Crystal record: BaPbZrSnO6 (Pmmm)

This crystal was modelled from Ba2ZrTiO6 (P4/mmm; itself made from BaTiO3 by substitution) by replacing 50% of the Ba by Pb in an ordered pattern, then replacing Ti by Sn.

Method
Structure relaxed by PBEsol in the program VASP. Also run on that structure: r2SCAN (VASP). Relaxed separately: the machine-learned potential MACE-MPA-0.

Computing times, on virtual CPUs of a shared server
Method | k-points | One run
PBEsol (VASP) | 5×5×7 | 2.9 min on 2 CPUs
r2SCAN (VASP) | 5×5×7 | 7.9 min on 2 CPUs
MACE-MPA-0 | n/a | under 1 s on 1 CPU
One run is the wall time to compute the 10-atom cell from scratch, at fixed geometry with those k-points, plus any analysis of its bands, orbitals and charges, which differs between methods.

A machine-learned potential finds that this structure, once disturbed, distorts and gains at least 14 meV per atom. Spin-orbit coupling is left out of the properties listed below, though the crystal holds Pb.

Structure
The crystal is orthorhombic (Pmmm). Its primitive cell in POSCAR format:
BaPbZrSnO6
1.0
0 0 5.8418
-5.8182 0 0
0 -4.1594 0
O Sn Zr Pb Ba
6 1 1 1 1
Direct
0 0 0.5
0.7509 0.7518 0
0.7509 0.2482 0
0.5 0.5 0.5
0.2491 0.2482 0
0.2491 0.7518 0
0 0 0
0.5 0.5 0
0.5 0 0.5
0 0.5 0.5

Zr has 6 O at 2.07 to 2.08 Å; Sn has 6 O at 2.05 to 2.08 Å.

Properties
Property | Method and value
Band gap (eV) | PBEsol gives 3.21, r2SCAN gives 3.85
Formation energy (eV/atom) | PBEsol gives −2.443, MACE-MPA-0 gives −2.448
Volume per atom (Å³) | PBEsol gives 14.14, MACE-MPA-0 gives 14.75
Harmonic-mean electron mass (m_e) | PBEsol gives 0.443

In PBEsol the valence edge is mainly O p.

Stability
At 0 K, MACE-MPA-0 finds it unstable, with imaginary vibration at the zone centre (down to 110i cm⁻¹).